Relaxed structures: In2S2Te

In In2S2Te, every In atom was replaced by Ga or Sb. Each began in the structure of In2S2Te, and the atoms and the lattice relaxed within its symmetry.

In2S2Te (I4/mmm), unstable to distortion according to a learned potential, relaxed in r2SCAN (VASP):
{"group": "I4/mmm", "cell": {"a": 4.845, "c": 10.191}, "sites": [["In", "4e", 0, 0, 0.3595], ["S", "4d", 0, 0.5, 0.25], ["Te", "2a", 0, 0, 0]]}

Ga2S2Te (I4/mmm), unstable to distortion according to a learned potential, relaxed in r2SCAN (VASP):
{"group": "I4/mmm", "cell": {"a": 4.608, "c": 9.307}, "sites": [["Ga", "4e", 0, 0, 0.3626], ["S", "4d", 0, 0.5, 0.25], ["Te", "2a", 0, 0, 0]]}

Sb2S2Te (I4/mmm), held on the lattice of In2S2Te, relaxed in r2SCAN (VASP):
{"group": "I4/mmm", "cell": {"a": 4.845, "c": 10.191}, "sites": [["S", "4d", 0, 0.5, 0.25], ["Sb", "4e", 0, 0, 0.3504], ["Te", "2a", 0, 0, 0]]}

Sb2S2Te (I4/mmm), held on the lattice of In2S2Te, relaxed in PBE (VASP):
{"group": "I4/mmm", "cell": {"a": 4.904, "c": 10.13}, "sites": [["S", "4d", 0, 0.5, 0.25], ["Sb", "4e", 0, 0, 0.349], ["Te", "2a", 0, 0, 0]]}
